Relaxed structures: NbS2

In NbS2, a fraction x of the Nb atoms was replaced by W. Every composition used one cell of 12 atoms with 4 of these sites, and the atoms and the lattice relaxed.

Nb3WS8 (C2/m), relaxed in rVV10 (our DFT code):
{"group": "C2/m", "cell": {"a": 11.67, "b": 6.74, "c": 8.318, "beta": 134.49}, "sites": [["Nb", "2b", 0, 0.5, 0], ["Nb", "4e", 0.25, 0.25, 0], ["S", "4i", 0.2013, 0, 0.7356], ["S", "4i", 0.2051, 0.5, 0.7381], ["S", "8j", 0.0487, 0.2461, 0.2615], ["W", "2a", 0, 0, 0]]}

NbWS4 (P2/m), relaxed in r2SCAN+D3(BJ) (our DFT code):
{"group": "P2/m", "cell": {"a": 5.697, "b": 3.288, "c": 5.914, "beta": 90.0}, "sites": [["Nb", "1e", 0.5, 0.5, 0], ["S", "2m", 0.3278, 0, 0.738], ["S", "2n", 0.1609, 0.5, 0.2576], ["W", "1a", 0, 0, 0]]}

NbWS4 (P2/m), relaxed in rVV10 (our DFT code):
{"group": "P2/m", "cell": {"a": 5.772, "b": 3.331, "c": 5.963, "beta": 90.0}, "sites": [["Nb", "1e", 0.5, 0.5, 0], ["S", "2m", 0.3281, 0, 0.2639], ["S", "2n", 0.1613, 0.5, 0.7401], ["W", "1a", 0, 0, 0]]}

NbWS4 (P2/m), relaxed in vdW-DF2 (VASP):
{"group": "P2/m", "cell": {"a": 5.935, "b": 3.428, "c": 6.145, "beta": 90.01}, "sites": [["Nb", "1e", 0.5, 0.5, 0], ["S", "2m", 0.3288, 0, 0.2531], ["S", "2n", 0.1613, 0.5, 0.7502], ["W", "1a", 0, 0, 0]]}

NbWS4 (P2/m), relaxed in r2SCAN+rVV10 (our DFT code):
{"group": "P2/m", "cell": {"a": 5.702, "b": 3.29, "c": 5.95, "beta": 90.0}, "sites": [["Nb", "1e", 0.5, 0.5, 0], ["S", "2m", 0.3277, 0, 0.7391], ["S", "2n", 0.1608, 0.5, 0.2565], ["W", "1a", 0, 0, 0]]}

NbWS4 (P2/m), relaxed in HSE06+D3(BJ) (our DFT code):
{"group": "P2/m", "cell": {"a": 5.574, "b": 3.218, "c": 5.69, "beta": 90.04}, "sites": [["Nb", "1e", 0.5, 0.5, 0], ["S", "2m", 0.3284, 0, 0.7253], ["S", "2n", 0.1616, 0.5, 0.2701], ["W", "1a", 0, 0, 0]]}

NbW3S8 (C2/m), unstable to distortion according to a learned potential, relaxed in rVV10 (our DFT code):
{"group": "C2/m", "cell": {"a": 11.405, "b": 6.584, "c": 8.303, "beta": 133.36}, "sites": [["Nb", "2b", 0, 0.5, 0], ["S", "4i", 0.2006, 0, 0.7394], ["S", "4i", 0.2048, 0.5, 0.7428], ["S", "8j", 0.0459, 0.2463, 0.261], ["W", "2a", 0, 0, 0], ["W", "4e", 0.25, 0.25, 0]]}

WS2 (P-3m1), relaxed in r2SCAN+D3(BJ) (our DFT code):
{"group": "P-3m1", "cell": {"a": 3.225, "c": 5.973}, "sites": [["S", "2d", "1/3", "2/3", 0.7426], ["W", "1a", 0, 0, 0]]}

WS2 (P-3m1), relaxed in rVV10 (our DFT code):
{"group": "P-3m1", "cell": {"a": 3.266, "c": 6.026}, "sites": [["S", "2d", "1/3", "2/3", 0.2603], ["W", "1a", 0, 0, 0]]}

WS2 (started in P-3m1), relaxed in vdW-DF2 (VASP):
{"group": "C2/m", "cell": {"a": 5.838, "b": 3.371, "c": 6.181, "beta": 90.01}, "sites": [["S", "4i", 0.1666, 0.5, 0.75], ["W", "2a", 0, 0, 0]]}

WS2 (started in P-3m1), relaxed in HSE06+D3(BJ) (our DFT code):
{"group": "C2/m", "cell": {"a": 5.462, "b": 3.155, "c": 5.777, "beta": 90.02}, "sites": [["S", "4i", 0.1667, 0.5, 0.2695], ["W", "2a", 0, 0, 0]]}
